Relaxed structures: SrAl2ZrO6

In SrAl2ZrO6, every Zr atom was replaced by Ti or Hf. Each began in the structure of SrAl2ZrO6, and the atoms and the lattice relaxed within its symmetry.

SrAl2TiO6 (P4/mmm), unstable to distortion according to a learned potential, relaxed in PBEsol (GPAW):
{"group": "P4/mmm", "cell": {"a": 3.67, "c": 7.332}, "sites": [["Al", "2g", 0, 0, 0.2445], ["O", "1a", 0, 0, 0], ["O", "1b", 0, 0, 0.5], ["O", "4i", 0, 0.5, 0.2148], ["Sr", "1d", 0.5, 0.5, 0.5], ["Ti", "1c", 0.5, 0.5, 0]]}

SrAl2HfO6 (P4/mmm), unstable to distortion according to a learned potential, relaxed in PBEsol (GPAW):
{"group": "P4/mmm", "cell": {"a": 3.682, "c": 7.384}, "sites": [["Al", "2g", 0, 0, 0.2463], ["Hf", "1c", 0.5, 0.5, 0], ["O", "1a", 0, 0, 0], ["O", "1b", 0, 0, 0.5], ["O", "4i", 0, 0.5, 0.2163], ["Sr", "1d", 0.5, 0.5, 0.5]]}

SrAl2TiO6 (P4/mmm), held on the lattice of SrAl2ZrO6, relaxed in PBEsol (GPAW):
{"group": "P4/mmm", "cell": {"a": 3.685, "c": 7.396}, "sites": [["Al", "2g", 0, 0, 0.2437], ["O", "1a", 0, 0, 0], ["O", "1b", 0, 0, 0.5], ["O", "4i", 0, 0.5, 0.2143], ["Sr", "1d", 0.5, 0.5, 0.5], ["Ti", "1c", 0.5, 0.5, 0]]}
